Computed properties of Li5Ta4O8 (F-43m)

This crystal was built from Li5V4O8 (R3m) by replacing V by Ta.

PBE: plane-wave DFT (VASP), gave the structure
SevenNet-l3i5: machine-learned potential, relaxed for itself

Computing times, on virtual CPUs of a shared server
Method | k-points | One run
PBE (VASP) | 6×6×6 | 2.9 min on 1 CPU
SevenNet-l3i5 | n/a | 1.5 s on 1 CPU
One run is the wall time to compute the 17-atom cell from scratch, at fixed geometry with those k-points, plus any analysis of its bands, orbitals and charges, which differs between methods.

The density of states is a broadened average over interpolated bands, and can be 20% or more from the value at the Fermi level itself. The orbitals' densities at the program's own Fermi level add up to more than the PBE density of states. Two such values in three are over 10% too low, and some by half. A review of the runs doubts the band gap and density of states, as a missing or small moment may come from starting with too little spin, or none.

Formation energy (eV/atom): PBE gives −1.954
Volume per atom (Å³): PBE gives 9.55, SevenNet-l3i5 gives 9.68
Density of states within 0.4 eV of E_F (states/eV per atom): PBE gives 0.38

It has no band gap in PBE, and the states at the Fermi level are mainly Ta d.

At 0 K, SevenNet-l3i5 finds it unstable against strain.

The crystal is cubic (F-43m). Its primitive cell in POSCAR format:
Li5Ta4O8
1.0
3.0612 1.7674 4.9989
-3.0612 1.7674 4.9989
0 -3.5348 4.9989
Li O Ta
5 8 4
Direct
0.0207 0.4364 0.0207
0.0207 0.0207 0.0207
0.0207 0.0207 0.4364
0.8746 0.8746 0.8746
0.4364 0.0207 0.0207
0.2403 0.7774 0.2403
0.7774 0.2403 0.2403
0.2403 0.2403 0.2403
0.2403 0.2403 0.7774
0.7465 0.7465 0.7465
0.7465 0.7465 0.2588
0.2588 0.7465 0.7465
0.7465 0.2588 0.7465
0.4887 0.4887 0.0322
0.4887 0.0322 0.4887
0.0322 0.4887 0.4887
0.4887 0.4887 0.4887